Relaxed structures: HfSnS2Se2

A uniaxial stress strained a sheet of HfSnS2Se2 in its plane, at right angles to a shortest lattice vector. Positive strain is tensile. The atoms and the rest of the lattice relaxed, so that the only stress is the imposed one.

A sheet of HfSnS2Se2, relaxed in PBEsol (VASP):
6
Lattice="0 3.6413 0 -6.5198 0 0 0 0 16.3459" pbc="T T F"
Se -2.001 0 6.579
Se -5.579 1.821 6.62
Sn -3.32 1.821 8.021
Hf -6.509 0 8.423
S -4.296 0 9.592
S -1.115 1.821 9.671

A sheet of HfSnS2Se2, relaxed in PBE (CP2K):
6
Lattice="0 3.7072 0 -6.6364 0 0 0 0 16.3459" pbc="T T F"
Se -2.026 0 6.572
Se -5.696 1.854 6.606
Sn -3.407 1.854 7.985
Hf -6.633 0 8.452
S -4.382 0 9.595
S -1.084 1.854 9.697

A sheet of HfSnS2Se2, -2% uniaxial strain in its plane, at right angles to a shortest lattice vector, relaxed in r2SCAN (VASP):
6
Lattice="0 3.7388 0 -6.407 0 0 0 0 16.3459" pbc="T T F"
Se -2.074 0 6.589
Se -5.46 1.869 6.63
Sn -3.237 1.869 8.075
Hf -6.39 0 8.355
S -4.202 0 9.609
S -1.062 1.869 9.649

A sheet of HfSnS2Se2, -2% uniaxial strain in its plane, at right angles to a shortest lattice vector, relaxed in PBEsol (VASP):
6
Lattice="0 3.6729 0 -6.3896 0 0 0 0 16.3459" pbc="T T F"
Se -1.977 0 6.554
Se -5.478 1.836 6.622
Sn -3.233 1.836 8.031
Hf -6.381 0 8.416
S -4.201 0 9.603
S -1.093 1.836 9.68

A sheet of HfSnS2Se2, -2% uniaxial strain in its plane, at right angles to a shortest lattice vector, relaxed in PBE (CP2K):
6
Lattice="0 3.7353 0 -6.5029 0 0 0 0 16.3459" pbc="T T F"
Se -2.002 0 6.545
Se -5.586 1.868 6.61
Sn -3.306 1.868 8.01
Hf -6.495 0 8.434
S -4.292 0 9.616
S -1.079 1.868 9.692

A sheet of HfSnS2Se2, -1% uniaxial strain in its plane, at right angles to a shortest lattice vector, relaxed in r2SCAN (VASP):
6
Lattice="0 3.7296 0 -6.4724 0 0 0 0 16.3459" pbc="T T F"
Se -2.091 0 6.598
Se -5.513 1.865 6.633
Sn -3.277 1.865 8.07
Hf -6.453 0 8.36
S -4.247 0 9.602
S -1.072 1.865 9.642

A sheet of HfSnS2Se2, -1% uniaxial strain in its plane, at right angles to a shortest lattice vector, relaxed in PBEsol (VASP):
6
Lattice="0 3.6497 0 -6.4548 0 0 0 0 16.3459" pbc="T T F"
Se -1.983 0 6.568
Se -5.527 1.825 6.618
Sn -3.28 1.825 8.025
Hf -6.447 0 8.42
S -4.249 0 9.599
S -1.107 1.825 9.677

A sheet of HfSnS2Se2, -1% uniaxial strain in its plane, at right angles to a shortest lattice vector, relaxed in PBE (CP2K):
6
Lattice="0 3.7154 0 -6.5693 0 0 0 0 16.3459" pbc="T T F"
Se -2.006 0 6.558
Se -5.639 1.858 6.607
Sn -3.359 1.858 7.993
Hf -6.567 0 8.448
S -4.336 0 9.603
S -1.085 1.858 9.698

A sheet of HfSnS2Se2, +1% uniaxial strain in its plane, at right angles to a shortest lattice vector, relaxed in r2SCAN (VASP):
6
Lattice="0 3.7134 0 -6.6032 0 0 0 0 16.3459" pbc="T T F"
Se -2.128 0 6.62
Se -5.62 1.857 6.639
Sn -3.365 1.857 8.058
Hf -6.581 0 8.37
S -4.336 0 9.588
S -1.082 1.857 9.633

A sheet of HfSnS2Se2, +1% uniaxial strain in its plane, at right angles to a shortest lattice vector, relaxed in PBEsol (VASP):
6
Lattice="0 3.6337 0 -6.5852 0 0 0 0 16.3459" pbc="T T F"
Se -2.02 0 6.591
Se -5.631 1.817 6.622
Sn -3.362 1.817 8.018
Hf -6.572 0 8.425
S -4.342 0 9.586
S -1.121 1.817 9.665

A sheet of HfSnS2Se2, +1% uniaxial strain in its plane, at right angles to a shortest lattice vector, relaxed in PBE (CP2K):
6
Lattice="0 3.6993 0 -6.702 0 0 0 0 16.3459" pbc="T T F"
Se -2.047 0 6.587
Se -5.753 1.85 6.604
Sn -3.458 1.85 7.977
Hf -6.697 0 8.455
S -4.426 0 9.587
S -1.076 1.85 9.697

A sheet of HfSnS2Se2, +2% uniaxial strain in its plane, at right angles to a shortest lattice vector, relaxed in r2SCAN (VASP):
6
Lattice="0 3.7059 0 -6.6685 0 0 0 0 16.3459" pbc="T T F"
Se -2.145 0 6.633
Se -5.677 1.853 6.639
Sn -3.417 1.853 8.043
Hf -6.645 0 8.38
S -4.377 0 9.579
S -1.078 1.853 9.632

A sheet of HfSnS2Se2, +2% uniaxial strain in its plane, at right angles to a shortest lattice vector, relaxed in PBEsol (VASP):
6
Lattice="0 3.6268 0 -6.6504 0 0 0 0 16.3459" pbc="T T F"
Se -2.04 0 6.604
Se -5.685 1.813 6.623
Sn -3.405 1.813 8.014
Hf -6.636 0 8.427
S -4.389 0 9.578
S -1.123 1.813 9.661

A sheet of HfSnS2Se2, +2% uniaxial strain in its plane, at right angles to a shortest lattice vector, relaxed in PBE (CP2K):
6
Lattice="0 3.6918 0 -6.7683 0 0 0 0 16.3459" pbc="T T F"
Se -2.068 0 6.604
Se -5.812 1.846 6.599
Sn -3.516 1.846 7.963
Hf -6.763 0 8.46
S -4.47 0 9.577
S -1.06 1.846 9.703

A sheet of HfSnS2Se2, +2% uniaxial strain in its plane, at right angles to a shortest lattice vector, other dimensions held, relaxed in r2SCAN (VASP):
6
Lattice="0 3.7207 0 -6.6685 0 0 0 0 16.3459" pbc="T T F"
Se -2.146 0 6.635
Se -5.678 1.86 6.643
Sn -3.415 1.86 8.044
Hf -6.646 0 8.38
S -4.377 0 9.576
S -1.078 1.86 9.629

A sheet of HfSnS2Se2, +2% uniaxial strain in its plane, at right angles to a shortest lattice vector, other dimensions held, relaxed in PBEsol (VASP):
6
Lattice="0 3.6413 0 -6.6504 0 0 0 0 16.3459" pbc="T T F"
Se -2.041 0 6.606
Se -5.686 1.821 6.627
Sn -3.404 1.821 8.014
Hf -6.637 0 8.427
S -4.388 0 9.575
S -1.121 1.821 9.658

A sheet of HfSnS2Se2, +2% uniaxial strain in its plane, at right angles to a shortest lattice vector, other dimensions held, relaxed in PBE (CP2K):
6
Lattice="0 3.7067 0 -6.7683 0 0 0 0 16.3459" pbc="T T F"
Se -2.07 0 6.606
Se -5.813 1.853 6.602
Sn -3.514 1.853 7.965
Hf -6.763 0 8.46
S -4.471 0 9.575
S -1.058 1.853 9.699
